Monoclinic Sc2In2AlGa3N8 from first principles

This crystal was derived from ScInAl2N4 (P2/m; itself made from AlN by substitution) by rearranging the Al and Sc atoms into a pattern of space group Imma, then replacing 75% of the Al by Ga in an ordered pattern.

How was it computed?
VASP relaxed the cell in PBEsol, with PBE PAW potentials (N, Al, Sc_sv, Ga_d, In_d), a 520 eV cutoff, Gaussian smearing of 0.02 eV. A copy was also relaxed with the machine-learned potential PET-MAD-S 1.6.

Computing times, on virtual CPUs of a shared server
Method | k-points | One run
PBEsol (VASP) | 5×5×5 | 6.3 min on 2 CPUs
PET-MAD-S 1.6 | n/a | under 1 s on 1 CPU
One run is the wall time to compute the 16-atom cell from scratch, at fixed geometry with those k-points, plus any analysis of its bands, orbitals and charges, which differs between methods.

Where are the atoms?
data_Sc2In2AlGa3N8
_symmetry_space_group_name_H-M 'C2/m'
_symmetry_Int_Tables_number 12
_cell_length_a 10.662
_cell_length_b 6.25
_cell_length_c 6.168
_cell_angle_alpha 90
_cell_angle_beta 125.12
_cell_angle_gamma 90
loop_
_atom_site_label
_atom_site_fract_x
_atom_site_fract_y
_atom_site_fract_z
N1 0.2593 0 0.263
N2 0.7441 0 0.2505
N3 0.0075 0.2706 0.2612
Ga1 0.25 0.25 0.5
Sc1 0.25 0.25 0
Ga2 0 0.5 0
Al1 0 0.5 0.5
In1 0 0 0.5
In2 0 0 0

What does the calculation predict?
Property | Method and value
Band gap (eV) | PBEsol gives 0.97
Formation energy (eV/atom) | PBEsol gives −0.660, PET-MAD-S 1.6 gives −0.740
Volume per atom (Å³) | PBEsol gives 10.51, PET-MAD-S 1.6 gives 10.47
Bulk modulus (GPa) | PET-MAD-S 1.6 gives 226

In PBEsol the gap is indirect; the valence edge is mainly N p; the conduction edge is mainly Ga s and In s.

What is known of its stability?
At 0 K, PET-MAD-S 1.6 finds no imaginary vibration at the zone centre.